Relaxed structures: GeSiO4

One point defect at a time was put into GeSiO4: Si vacancy; Ge-on-Si antisite; O interstitial. The perfect cell has 24 atoms. Its lattice was held, and the atoms relaxed.

A neutral Ge-on-Si antisite in GeSiO4 (P-421m), 24-atom cell, relaxed in r2SCAN (VASP):
24
Lattice="4.2949 4.2949 0 4.2949 -4.2949 0 -4.2949 0 -5.561" pbc="T T T"
O 1.3 -3.448 -4.929
Si 0 -2.147 -4.889
O -1.3 -0.847 -4.929
O 2.972 -0.825 -4.931
O 1.323 0.825 -4.931
Ge 0 2.147 -4.89
O 0.814 -1.333 -3.549
Ge -2.147 0 -3.486
Ge 2.147 0 -3.487
O -0.838 1.31 -3.466
O 3.481 1.333 -3.549
O 0.838 2.985 -3.466
Ge 4.295 2.147 -2.09
Ge 4.295 -2.147 -2.035
O 2.966 -0.818 -2.031
O 1.329 0.818 -2.031
O 5.625 0.817 -2.011
O 2.964 3.478 -2.011
O 0.88 -1.268 -0.704
Si 2.147 0 -0.686
Si 6.442 0 -0.681
O 3.415 1.268 -0.704
O 3.444 -2.998 -0.622
O 5.145 -1.297 -0.622

A neutral Ge-on-Si antisite in GeSiO4 (P-421m), 24-atom cell, relaxed in PBEsol (GPAW):
24
Lattice="4.3189 4.3189 0 4.3189 -4.3189 0 -4.3189 0 -5.5963" pbc="T T T"
O 1.308 -3.468 -4.96
O -1.308 -0.851 -4.96
O 2.988 -0.829 -4.962
O 1.331 0.829 -4.962
Si 0 -2.159 -4.92
Ge 0 2.159 -4.921
O 0.818 -1.341 -3.572
O 3.5 1.341 -3.572
Ge -2.159 0 -3.509
Ge 2.159 0 -3.508
O -0.841 1.318 -3.488
O 0.841 3.001 -3.488
Ge 4.319 2.159 -2.104
Ge 4.319 -2.159 -2.048
O 2.981 -0.822 -2.043
O 1.337 0.822 -2.043
O 5.657 0.821 -2.025
O 2.98 3.498 -2.025
O 0.883 -1.276 -0.709
Si 2.159 0 -0.689
Si 6.478 0 -0.686
O 3.435 1.276 -0.709
O 3.464 -3.015 -0.626
O 5.174 -1.304 -0.626

A neutral O interstitial in GeSiO4 (P-421m), 24-atom cell, relaxed in r2SCAN (VASP):
25
Lattice="4.2949 4.2949 0 4.2949 -4.2949 0 -4.2949 0 -5.561" pbc="T T T"
O -1.305 -0.846 -4.959
O -3.028 0.823 -5.002
Si -0.021 -2.144 -4.891
O 2.914 -0.907 -4.884
O 1.23 0.821 -4.863
Si -0.091 2.127 -4.896
Ge -2.243 -0.035 -3.594
O 3.571 1.147 -3.605
O 0.675 2.952 -3.588
O 0.791 -1.392 -3.522
Ge 2.132 -0.043 -3.468
O -0.892 1.278 -3.534
O 2.71 2.931 -2.484
Ge 4.256 -2.19 -2.064
Ge 4.338 1.983 -2.093
O 2.936 -0.847 -2.018
O 5.63 0.703 -2.026
O 1.297 0.773 -2.025
O 3.317 3.886 -1.598
Si 2.11 -0.067 -0.697
O 3.418 1.266 -0.655
O 3.373 -2.893 -0.563
O 5.149 -1.301 -0.641
Si 6.373 0.042 -0.559
O 5.191 2.866 -0.629
